NaInClBr (Amm2)

This crystal was built from AgInClBr (Amm2; itself made from AgCl by substitution) by replacing Ag by Au, then replacing Au by Na.

rev-vdW-DF2: plane-wave DFT (VASP), gave the structure

Computing times, on virtual CPUs of a shared server
Method | k-points | One run
rev-vdW-DF2 (VASP) | 10×8×8 | 2.8 min on 2 CPUs
One run is the wall time to compute the 4-atom cell from scratch, at fixed geometry with those k-points, plus any analysis of its bands, orbitals and charges, which differs between methods.

The cell's proportions changed by 63% as it relaxed. The formation energy's elemental references include the Br2 molecule.

The crystal is orthorhombic, Amm2 (No. 38), with a = 4.344 Å, b = 4.221 Å, c = 12.736 Å. Its sites are Cl 2a (0, 0, 0.8475); Br 2b (1/2, 0, 0.1330); Na 2a (0, 0, 0.6369); In 2b (1/2, 0, 0.3827). Na has 4 Br at 3.03 and 1 Cl at 2.68 Å; In has 1 Br at 3.18 and 4 Cl at 3.06 Å.

Band gap (eV): rev-vdW-DF2 gives 1.91
Formation energy (eV/atom): rev-vdW-DF2 gives −1.328
Volume per atom (Å³): rev-vdW-DF2 gives 29.19
Harmonic-mean electron mass (m_e): rev-vdW-DF2 gives 0.414
Harmonic-mean hole mass (m_e): rev-vdW-DF2 gives 0.64

In rev-vdW-DF2 the gap is direct; the valence edge is mainly In s and Cl p; the conduction edge is mainly In p. Local-orbital optB88-vdW in the program CP2K has no result, as it failed a test of convergence.